Relaxed structures: ZnSbAs

Biaxial strain was applied to ZnSbAs in the (0001) plane. Positive strain is tensile. The atoms and the rest of the lattice relaxed, so that the only stress is the imposed one.

ZnSbAs (P3m1), relaxed in LDA (VASP):
{"group": "P3m1", "cell": {"a": 3.832, "c": 4.839}, "sites": [["As", "1a", 0, 0, 0.7096], ["Sb", "1c", "2/3", "1/3", 0.3412], ["Zn", "1b", "1/3", "2/3", 0.982]]}

ZnSbAs (P3m1), relaxed in optPBE-vdW (VASP):
{"group": "P3m1", "cell": {"a": 3.96, "c": 5.079}, "sites": [["As", "1a", 0, 0, 0.6949], ["Sb", "1c", "2/3", "1/3", 0.3535], ["Zn", "1b", "1/3", "2/3", 0.9844]]}

ZnSbAs (P3m1), -1.5% biaxial strain in the (0001) plane, relaxed in r2SCAN (VASP):
{"group": "P3m1", "cell": {"a": 3.818, "c": 5.048}, "sites": [["As", "1a", 0, 0, 0.6997], ["Sb", "1c", "2/3", "1/3", 0.3503], ["Zn", "1b", "1/3", "2/3", 0.9829]]}

ZnSbAs (P3m1), -1.5% biaxial strain in the (0001) plane, relaxed in PBEsol (GPAW):
{"group": "P3m1", "cell": {"a": 3.789, "c": 4.984}, "sites": [["As", "1a", 0, 0, 0.7032], ["Sb", "1c", "2/3", "1/3", 0.3464], ["Zn", "1b", "1/3", "2/3", 0.9833]]}

ZnSbAs (P3m1), -1.5% biaxial strain in the (0001) plane, relaxed in optPBE-vdW (VASP):
{"group": "P3m1", "cell": {"a": 3.901, "c": 5.146}, "sites": [["As", "1a", 0, 0, 0.6949], ["Sb", "1c", "2/3", "1/3", 0.3538], ["Zn", "1b", "1/3", "2/3", 0.9842]]}

ZnSbAs (P3m1), -3% biaxial strain in the (0001) plane, relaxed in r2SCAN (VASP):
{"group": "P3m1", "cell": {"a": 3.759, "c": 5.12}, "sites": [["As", "1a", 0, 0, 0.6981], ["Sb", "1c", "2/3", "1/3", 0.3512], ["Zn", "1b", "1/3", "2/3", 0.9835]]}

ZnSbAs (P3m1), -3% biaxial strain in the (0001) plane, relaxed in PBEsol (GPAW):
{"group": "P3m1", "cell": {"a": 3.732, "c": 5.068}, "sites": [["As", "1a", 0, 0, 0.7012], ["Sb", "1c", "2/3", "1/3", 0.3479], ["Zn", "1b", "1/3", "2/3", 0.9838]]}

ZnSbAs (P3m1), -3% biaxial strain in the (0001) plane, relaxed in optPBE-vdW (VASP):
{"group": "P3m1", "cell": {"a": 3.842, "c": 5.217}, "sites": [["As", "1a", 0, 0, 0.6945], ["Sb", "1c", "2/3", "1/3", 0.3541], ["Zn", "1b", "1/3", "2/3", 0.9843]]}

ZnSbAs (P3m1), -4.5% biaxial strain in the (0001) plane, relaxed in r2SCAN (VASP):
{"group": "P3m1", "cell": {"a": 3.701, "c": 5.193}, "sites": [["As", "1a", 0, 0, 0.6973], ["Sb", "1c", "2/3", "1/3", 0.3523], ["Zn", "1b", "1/3", "2/3", 0.9834]]}

ZnSbAs (P3m1), -4.5% biaxial strain in the (0001) plane, relaxed in PBEsol (GPAW):
{"group": "P3m1", "cell": {"a": 3.674, "c": 5.154}, "sites": [["As", "1a", 0, 0, 0.7003], ["Sb", "1c", "2/3", "1/3", 0.3484], ["Zn", "1b", "1/3", "2/3", 0.9842]]}

ZnSbAs (P3m1), -4.5% biaxial strain in the (0001) plane, relaxed in LDA (VASP):
{"group": "P3m1", "cell": {"a": 3.659, "c": 5.103}, "sites": [["As", "1a", 0, 0, 0.7039], ["Sb", "1c", "2/3", "1/3", 0.3457], ["Zn", "1b", "1/3", "2/3", 0.9833]]}

ZnSbAs (P3m1), -4.5% biaxial strain in the (0001) plane, relaxed in optPBE-vdW (VASP):
{"group": "P3m1", "cell": {"a": 3.783, "c": 5.291}, "sites": [["As", "1a", 0, 0, 0.6938], ["Sb", "1c", "2/3", "1/3", 0.3546], ["Zn", "1b", "1/3", "2/3", 0.9845]]}

ZnSbAs (P3m1), -4.5% biaxial strain in the (0001) plane, other dimensions held, relaxed in r2SCAN (VASP):
{"group": "P3m1", "cell": {"a": 3.701, "c": 4.977}, "sites": [["As", "1a", 0, 0, 0.7027], ["Sb", "1c", "2/3", "1/3", 0.3464], ["Zn", "1b", "1/3", "2/3", 0.9838]]}

ZnSbAs (P3m1), -4.5% biaxial strain in the (0001) plane, other dimensions held, relaxed in PBEsol (GPAW):
{"group": "P3m1", "cell": {"a": 3.674, "c": 4.9}, "sites": [["As", "1a", 0, 0, 0.7059], ["Sb", "1c", "2/3", "1/3", 0.3424], ["Zn", "1b", "1/3", "2/3", 0.9847]]}

ZnSbAs (P3m1), -4.5% biaxial strain in the (0001) plane, other dimensions held, relaxed in optPBE-vdW (VASP):
{"group": "P3m1", "cell": {"a": 3.783, "c": 5.079}, "sites": [["As", "1a", 0, 0, 0.7002], ["Sb", "1c", "2/3", "1/3", 0.348], ["Zn", "1b", "1/3", "2/3", 0.9847]]}
